Relaxed structures: Al4P3As

One point defect at a time was put into strained Al4P3As: P-on-Al antisite (next to 4 P); P vacancy (site 2 of 2); As vacancy. The perfect cell has 32 atoms. Its lattice was held, and the atoms relaxed.

Al4P3As (P-4m2), under +1.5% of biaxial strain in the (001) plane, relaxed in PBE (VASP):
{"group": "P-4m2", "cell": {"a": 3.993, "c": 10.945}, "sites": [["Al", "2g", 0, 0.5, 0.1224], ["Al", "2g", 0, 0.5, 0.6323], ["As", "1d", 0, 0, 0.5], ["P", "1a", 0, 0, 0], ["P", "2f", 0.5, 0.5, 0.245]]}

A neutral P-on-Al antisite (next to 4 P) in Al4P3As (P-4m2), under +1.5% of biaxial strain in the (001) plane, 32-atom cell, spin-polarized, relaxed in PBE (VASP):
32
Lattice="0 -7.9865 0 7.9865 0 0 -3.9932 -3.9932 10.9452" pbc="T T T"
P 3.999 -7.986 0.005
P 7.981 -7.986 0.005
Al 0.002 -5.99 1.331
Al 3.991 -5.99 1.331
Al 0.002 -1.997 1.331
Al 3.991 -1.997 1.331
P 1.997 -5.986 2.677
P 5.99 -5.983 2.674
P 1.997 -2 2.677
P 5.99 -2.003 2.674
Al 1.997 -7.986 4.025
Al 5.99 -7.986 4.02
Al 1.997 -3.993 4.029
Al 5.99 -3.993 4.022
As -0.004 -7.986 5.478
As 3.997 -7.986 5.478
As -0.008 -3.993 5.478
As 4.001 -3.993 5.478
Al -0.001 -9.983 6.93
Al 3.994 -9.983 6.93
Al -0.001 -5.99 6.93
Al 3.994 -5.99 6.93
P -1.997 -10.016 8.287
P 1.997 -9.99 8.259
P -1.997 -5.957 8.287
P 1.997 -5.983 8.259
P -1.997 -7.986 9.608
Al 1.997 -7.986 9.574
Al -1.997 -3.993 9.637
Al 1.997 -3.993 9.606
P 0.029 -7.986 10.922
P 3.964 -7.986 10.922

A neutral P vacancy (site 2 of 2) in Al4P3As (P-4m2), under +1.5% of biaxial strain in the (001) plane, 32-atom cell, spin-polarized, relaxed in PBE (VASP):
{"group": "Imm2", "cell": {"a": 7.986, "b": 7.986, "c": 21.89}, "sites": [["Al", "4c", 0.2377, 0.5, 0.4258], ["Al", "4c", 0.2454, 0, 0.1912], ["Al", "4c", 0.2474, 0.5, 0.1885], ["Al", "4c", 0.2496, 0.5, 0.9349], ["Al", "4d", 0, 0.2453, 0.0637], ["Al", "4d", 0, 0.2493, 0.8109], ["Al", "4d", 0, 0.252, 0.5665], ["Al", "4d", 0, 0.2578, 0.318], ["As", "8e", 0.2463, 0.2563, 0.4978], ["P", "2a", 0, 0, 0.1275], ["P", "2a", 0, 0, 0.3746], ["P", "2a", 0, 0, 0.6277], ["P", "2a", 0, 0, 0.8713], ["P", "2b", 0, 0.5, 0.1246], ["P", "2b", 0, 0.5, 0.6304], ["P", "2b", 0, 0.5, 0.8726], ["P", "8e", 0.2449, 0.2535, 0.2521]]}

A neutral As vacancy in Al4P3As (P-4m2), under +1.5% of biaxial strain in the (001) plane, 32-atom cell, spin-polarized, relaxed in PBE (VASP):
{"group": "I-4m2", "cell": {"a": 7.986, "c": 21.89}, "sites": [["Al", "8i", 0, 0.2347, 0.0597], ["Al", "8i", 0, 0.248, 0.8108], ["Al", "8i", 0, 0.2507, 0.5665], ["Al", "8i", 0, 0.2545, 0.3137], ["As", "2b", 0, 0, 0.5], ["As", "4f", 0, 0.5, 0.5006], ["P", "2c", 0, 0.5, 0.25], ["P", "2d", 0, 0.5, 0.75], ["P", "4e", 0, 0, 0.2529], ["P", "16j", 0.2453, 0.2461, 0.1255]]}
